Relaxed structures: Cu2TlSe2O10

Biaxial strain was applied to Cu2TlSe2O10 in the (001) plane. Positive strain is tensile. Indices refer to the conventional cell of the ordered crystal (C2/m). The atoms and the rest of the lattice relaxed, so that the only stress is the imposed one.

Cu2TlSe2O10 (C2/m), spin-polarized, relaxed in PBEsol (Quantum ESPRESSO) (doubtful):
{"group": "C2/m", "cell": {"a": 9.457, "b": 6.07, "c": 8.802, "beta": 117.98}, "sites": [["Cu", "4e", 0.25, 0.25, 0], ["O", "4i", 0.1647, 0, 0.154], ["O", "4i", 0.1682, 0, 0.4661], ["O", "4i", 0.18, 0.5, 0.0471], ["O", "8j", 0.0588, 0.23, 0.7922], ["Se", "4i", 0.059, 0, 0.2585], ["Tl", "2d", 0, 0.5, 0.5]]}

Cu2TlSe2O10 (C2/m), -3% biaxial strain in the (001) plane, relaxed in PBEsol (Quantum ESPRESSO) (doubtful):
{"group": "C2/m", "cell": {"a": 9.174, "b": 5.89, "c": 8.93, "beta": 115.56}, "sites": [["Cu", "4e", 0.25, 0.25, 0], ["O", "4i", 0.161, 0, 0.4539], ["O", "4i", 0.1619, 0, 0.1475], ["O", "4i", 0.1737, 0.5, 0.0499], ["O", "8j", 0.0653, 0.2359, 0.7934], ["Se", "4i", 0.0537, 0, 0.2539], ["Tl", "2d", 0, 0.5, 0.5]]}

Cu2TlSe2O10 (C2/m), -1.5% biaxial strain in the (001) plane, spin-polarized, relaxed in PBEsol (Quantum ESPRESSO) (doubtful):
{"group": "C2/m", "cell": {"a": 9.315, "b": 5.981, "c": 8.854, "beta": 116.82}, "sites": [["Cu", "4e", 0.25, 0.25, 0], ["O", "4i", 0.1638, 0, 0.1512], ["O", "4i", 0.1646, 0, 0.4605], ["O", "4i", 0.1766, 0.5, 0.0494], ["O", "8j", 0.062, 0.2328, 0.7929], ["Se", "4i", 0.0566, 0, 0.2564], ["Tl", "2d", 0, 0.5, 0.5]]}

Cu2TlSe2O10 (C2/m), +1.5% biaxial strain in the (001) plane, relaxed in PBEsol (Quantum ESPRESSO) (doubtful):
{"group": "C2/m", "cell": {"a": 9.599, "b": 6.163, "c": 8.756, "beta": 119.2}, "sites": [["Cu", "4e", 0.25, 0.25, 0], ["O", "4i", 0.1652, 0, 0.1576], ["O", "4i", 0.1722, 0, 0.473], ["O", "4i", 0.1833, 0.5, 0.0417], ["O", "8j", 0.0557, 0.227, 0.7904], ["Se", "4i", 0.0614, 0, 0.2616], ["Tl", "2d", 0, 0.5, 0.5]]}

Cu2TlSe2O10 (C2/m), +3% biaxial strain in the (001) plane, relaxed in PBEsol (Quantum ESPRESSO) (doubtful):
{"group": "C2/m", "cell": {"a": 9.741, "b": 6.254, "c": 8.705, "beta": 120.39}, "sites": [["Cu", "4e", 0.25, 0.25, 0], ["O", "4i", 0.1648, 0, 0.1604], ["O", "4i", 0.1759, 0, 0.4797], ["O", "4i", 0.1853, 0.5, 0.0373], ["O", "8j", 0.0535, 0.2241, 0.7888], ["Se", "4i", 0.0632, 0, 0.2645], ["Tl", "2d", 0, 0.5, 0.5]]}

Cu2TlSe2O10 (C2/m), +3% biaxial strain in the (001) plane, other dimensions held, relaxed in PBEsol (Quantum ESPRESSO) (doubtful):
{"group": "C2/m", "cell": {"a": 9.741, "b": 6.254, "c": 8.859, "beta": 118.68}, "sites": [["Cu", "4e", 0.25, 0.25, 0], ["O", "4i", 0.1593, 0, 0.1536], ["O", "4i", 0.1635, 0, 0.4632], ["O", "4i", 0.184, 0.5, 0.0359], ["O", "8j", 0.0598, 0.2238, 0.7947], ["Se", "4i", 0.0556, 0, 0.2554], ["Tl", "2d", 0, 0.5, 0.5]]}
